Relaxed structures: Ti2TeSe6

Sheets with different numbers of layers were taken from layered Ti2TeSe6, stacked as in the bulk. Each sheet stands free in vacuum, and its atoms and in-plane lattice relaxed.

Ti2TeSe6 (C2/m), relaxed in rVV10:
{"group": "C2/m", "cell": {"a": 16.552, "b": 3.737, "c": 7.581, "beta": 103.09}, "sites": [["Se", "4i", 0.0113, 0.5, 0.2814], ["Se", "4i", 0.168, 0, 0.5841], ["Se", "4i", 0.1741, 0, 0.1024], ["Te", "2a", 0, 0, 0], ["Ti", "4i", 0.1749, 0.5, 0.3447]]}

A sheet of Ti2TeSe6 (C2/m), 1 layer, relaxed in r2SCAN+D3(BJ):
9
Lattice="3.6872 0 0 -1.8436 9.7054 0 0 0 16.2035" pbc="T T F"
Se 0 8.402 6.534
Se 0 2.3 6.606
Se 1.844 5.381 6.599
Te 0 0 8.102
Ti 1.844 3.354 8.078
Ti 0 6.351 8.126
Se 0 4.324 9.605
Se 1.844 7.405 9.598
Se 1.844 1.303 9.67

A sheet of Ti2TeSe6 (C2/m), 1 layer, relaxed in rVV10:
9
Lattice="3.7418 0 0 -1.8709 9.8463 0 0 0 16.2035" pbc="T T F"
Se 0 8.49 6.51
Se 0 2.35 6.568
Se 1.871 5.471 6.578
Te 0 0 8.102
Ti 1.871 3.417 8.05
Ti 0 6.429 8.153
Se 0 4.375 9.626
Se 1.871 7.496 9.636
Se 1.871 1.356 9.694

A sheet of Ti2TeSe6 (C2/m), 2 layers, relaxed in r2SCAN+D3(BJ):
18
Lattice="3.6839 0 0 -1.842 9.7035 0 0 0 22.3912" pbc="T T F"
Se 0 8.404 6.521
Se 0 2.319 6.603
Se 1.842 5.389 6.602
Te 0 0.008 8.078
Ti 1.842 3.36 8.088
Ti 0 6.353 8.13
Se 0 4.336 9.611
Se 1.842 7.421 9.591
Se 1.842 1.305 9.66
Se 1.842 2.999 12.731
Se 0 6.586 12.8
Se 1.842 9.671 12.78
Ti 1.842 0.944 14.303
Te 0 4.296 14.314
Ti 1.842 7.654 14.261
Se 0 1.985 15.788
Se 0 8.619 15.79
Se 1.842 5.603 15.87

A sheet of Ti2TeSe6 (C2/m), 2 layers, relaxed in rVV10:
18
Lattice="3.7412 0 0 -1.8706 9.8565 0 0 0 22.3912" pbc="T T F"
Se 0 8.507 6.491
Se 0 2.382 6.568
Se 1.871 5.487 6.579
Te 0 0.013 8.069
Ti 1.871 3.433 8.068
Ti 0 6.442 8.153
Se 0 4.403 9.637
Se 1.871 7.528 9.624
Se 1.871 1.361 9.687
Se 1.871 3.01 12.704
Se 0 6.7 12.767
Se 1.871 9.825 12.754
Ti 1.871 7.786 14.238
Ti 1.871 0.939 14.324
Te 0 4.358 14.323
Se 0 1.99 15.823
Se 0 8.741 15.813
Se 1.871 5.721 15.9

A sheet of Ti2TeSe6 (C2/m), 3 layers, relaxed in r2SCAN+D3(BJ):
27
Lattice="3.6831 0 0 -1.8416 9.7036 0 0 0 28.5789" pbc="T T F"
Se 0 8.41 6.527
Se 0 2.326 6.611
Se 1.842 5.395 6.61
Te 0 0.013 8.083
Ti 1.842 3.365 8.097
Ti 0 6.358 8.139
Se 0 4.343 9.62
Se 1.842 7.429 9.598
Se 1.842 1.311 9.667
Se 1.842 3.002 12.72
Se 0 6.605 12.798
Se 1.842 9.68 12.783
Ti 1.842 0.946 14.308
Te 0 4.304 14.289
Ti 1.842 7.661 14.271
Se 0 2.003 15.781
Se 0 8.632 15.795
Se 1.842 5.605 15.859
Se 1.842 7.297 18.912
Se 1.842 1.178 18.981
Se 0 4.265 18.959
Ti 0 2.25 20.44
Ti 1.842 5.243 20.482
Te 0 8.595 20.496
Se 1.842 3.213 21.969
Se 0 6.282 21.968
Se 0 0.198 22.052

A sheet of Ti2TeSe6 (C2/m), 3 layers, relaxed in rVV10:
27
Lattice="3.7413 0 0 -1.8707 9.8612 0 0 0 28.5789" pbc="T T F"
Se 0 8.515 6.494
Se 0 2.391 6.571
Se 1.871 5.495 6.584
Te 0 0.014 8.068
Ti 1.871 3.433 8.07
Ti 0 6.444 8.158
Se 0 4.411 9.643
Se 1.871 7.539 9.627
Se 1.871 1.367 9.689
Se 1.871 3.02 12.687
Se 0 6.733 12.767
Se 1.871 9.84 12.755
Ti 1.871 0.945 14.325
Te 0 4.374 14.289
Ti 1.871 7.802 14.254
Se 0 2.014 15.812
Se 0 8.769 15.824
Se 1.871 5.728 15.892
Se 0 4.336 18.936
Se 1.871 7.38 18.89
Se 1.871 1.209 18.952
Ti 0 2.304 20.42
Ti 1.871 5.314 20.509
Te 0 8.734 20.51
Se 1.871 3.253 21.995
Se 0 6.357 22.008
Se 0 0.232 22.085
